Relaxed structures: CrGeTe2

Films of CrGeTe2 with (001) faces were cut to different thicknesses. Each has the bulk's composition, and bare surfaces. Indices refer to the conventional cell of the ordered crystal (Pnnm). The in-plane lattice was held at the bulk's, and all atoms relaxed.

The (001) surface of CrGeTe2 (Pnnm), 4.1 Å film, spin-polarized, relaxed in PBE (GPAW):
8
Lattice="6.7994 0 0 0 7.3138 0 0 0 15.0491" pbc="T T F"
Te 3.051 4 6.49
Te 0.349 6.97 6.49
Ge 5.1 1.828 6.668
Cr 1.7 1.828 7.504
Cr 5.1 5.485 7.545
Ge 1.7 5.485 8.381
Te 3.748 0.343 8.559
Te 6.451 3.313 8.559

The (001) surface of CrGeTe2 (Pnnm), 6.1 Å film, spin-polarized, relaxed in PBE (GPAW):
12
Lattice="6.7994 0 0 0 7.3138 0 0 0 17.0981" pbc="T T F"
Ge 5.1 1.828 6.497
Te 3.299 4.082 6.534
Te 0.101 6.889 6.534
Cr 1.7 1.828 6.968
Te 3.57 0.5 8.549
Te 6.629 3.157 8.549
Ge 1.7 5.485 8.549
Cr 5.1 5.485 8.549
Cr 1.7 1.828 10.13
Ge 5.1 1.828 10.601
Te 3.299 4.082 10.564
Te 0.101 6.889 10.564

The (001) surface of CrGeTe2 (Pnnm), 8.2 Å film, spin-polarized, relaxed in PBE (GPAW):
16
Lattice="6.7994 0 0 0 7.3138 0 0 0 19.1472" pbc="T T F"
Te 3.074 3.998 6.285
Te 0.326 6.973 6.285
Ge 5.1 1.828 6.462
Cr 1.7 1.828 7.267
Cr 5.1 5.485 7.406
Ge 1.7 5.485 8.236
Te 3.716 0.35 8.37
Te 6.483 3.307 8.37
Te 3.084 4.007 10.777
Te 0.316 6.964 10.777
Ge 5.1 1.828 10.911
Cr 1.7 1.828 11.742
Cr 5.1 5.485 11.88
Ge 1.7 5.485 12.685
Te 3.726 0.341 12.862
Te 6.473 3.316 12.862
